Computed properties of LaAg3Ga (Cm)

The starting structure is a calculated one from the Alexandria database (agm005725522).

The DFT code relaxed the cell in PBEsol, with the DFT code's soft PAW datasets, plane waves to 420 eV, Gaussian smearing of 0.1 eV. A copy was also relaxed with the hybrid HSE06.

Computing times, on virtual CPUs of a shared AMD EPYC server
Method | k-points | One run
PBEsol | 9×9×10 | 1.9 min on 1 CPU
r2SCAN+SOC | 9×9×10 | 3.3 min on 2 CPUs
HSE06 | 7×7×8 | 2 min on 6 CPUs
One run is the wall time to compute the 5-atom cell from scratch, at fixed geometry with those k-points, plus any analysis of its bands, orbitals and charges, which differs between methods.

The plasma energy is the unscreened one, from the bands' slopes on the Fermi surface, which was sampled on a fine grid of its own, and not on the k-mesh. It is not the plasmon's energy, which is shifted by transitions between bands. Among metals that have been measured, Drude fits to optical data mostly come within 10% of such values for simple and noble metals. They are up to about 40% lower for transition metals and their compounds, and lower still for strongly correlated ones. The mean over directions is a root mean square. The resistivity is only the part that phonons cause in a perfect, ordered crystal, by the Boltzmann equation with harmonic phonons and no thermal expansion. In tests, half of 74 compounds measured 1.1 to 2 times r2SCAN's value, or 1.2 to 2.1 times PBEsol's, in part from their defects. A quarter measured more, carbides often several times as much, and a few about a third less than was computed. The mean over directions is the inverse of the mean conductivity, and is near a polycrystal's value. HSE06 tends to make a metal's bands too wide and its moments too large, so a GGA is often nearer to measurement.

data_LaAg3Ga
_symmetry_space_group_name_H-M 'Cm'
_symmetry_Int_Tables_number 8
_cell_length_a 7.679
_cell_length_b 6.512
_cell_length_c 5.037
_cell_angle_alpha 90
_cell_angle_beta 125.22
_cell_angle_gamma 90
loop_
_atom_site_label
_atom_site_fract_x
_atom_site_fract_y
_atom_site_fract_z
Ga1 0.2961 0 0.7574
Ag1 0.6825 0 0.2076
Ag2 0.0037 0.2955 0.5123
La1 0.9987 0 0.9983

Formation energy (eV/atom): PBEsol gives −0.283, HSE06 gives −0.300
Volume per atom (Å³): PBEsol gives 20.58, HSE06 gives 21.70
Resistivity from phonons at 300 K (mean over directions), in μΩ cm: PBEsol gives 50.0
Drude plasma energy (mean over directions), in eV: PBEsol gives 3.97

It has no band gap in PBEsol. It has none in HSE06 either.

At 0 K, PBEsol finds no imaginary vibration in a supercell of 40 atoms, though the machine-learned potential PET-OMat-S finds almost no stiffness against one strain.